Crystal record: K4BiVCl12 (R-3m)

The starting structure is that of Cs2TiCl6 (Fm-3m), with Ti replaced by equal parts of Bi and V and Cs replaced by K in one ordered arrangement.

How was it computed?
We optimised the atoms and lattice with plane-wave r2SCAN in VASP, keeping the symmetry. For comparison we relaxed it with PBEsol (GPAW) and the machine-learned potential MACE-MPA-0.

Computing times, on virtual CPUs of a shared server
Method | k-points | One run
r2SCAN (VASP) | 3×3×3 | not given
r2SCAN (GPAW) | 3×3×3 | 45 min on 8 CPUs
PBEsol (GPAW) | 3×3×3 | 7.2 min on 8 CPUs
MACE-MPA-0 | n/a | under 1 s on 1 CPU
One run is the wall time to compute the 18-atom cell from scratch, at fixed geometry with those k-points, plus any analysis of its bands, orbitals and charges, which differs between methods.

A machine-learned potential finds that this structure, once disturbed, distorts and gains at least 23 meV per atom. r2SCAN often misses the gap of magnetic compounds like this one. The spins were started parallel, and another order may lie lower.

What does the calculation predict?
Property | r2SCAN | PBEsol | MACE-MPA-0
Formation energy (eV/atom) | −1.644 | −1.478 | −1.563
Spin moment per atom (μB) | 0.02 | 0.02 | n/a
Volume per atom (Å³) | 27.74 | 26.84 | 30.80

It has no band gap in r2SCAN. In GPAW, r2SCAN converged to another spin state.

What is known of its stability?
At 0 K, MACE-MPA-0 finds it unstable, with imaginary vibration at the zone centre (down to 47i cm⁻¹).

Where are the atoms?
The crystal is trigonal (R-3m). Its primitive cell in extended XYZ format, in Å:
18
Lattice="-7.0794 0 0 3.5397 -6.131 0 3.5397 2.0437 11.5026" pbc="T T T"
Cl -3.54 0.071 4.214
Cl 1.708 -3.101 4.214
Cl -1.907 -5.188 1.316
Cl 0 -1.886 1.316
Cl 1.907 -5.188 1.316
Cl -1.708 -3.101 4.214
Cl 0 -2.201 10.187
Cl 1.907 1.101 10.187
Cl -1.708 -0.986 7.289
Cl 3.54 -4.158 7.289
Cl 1.708 -0.986 7.289
Cl -1.907 1.101 10.187
K 0 0 4.371
K -3.54 -2.044 1.504
K 3.54 -2.044 9.998
K 0 -4.087 7.131
V 0 0 0
Bi 3.54 -2.044 5.751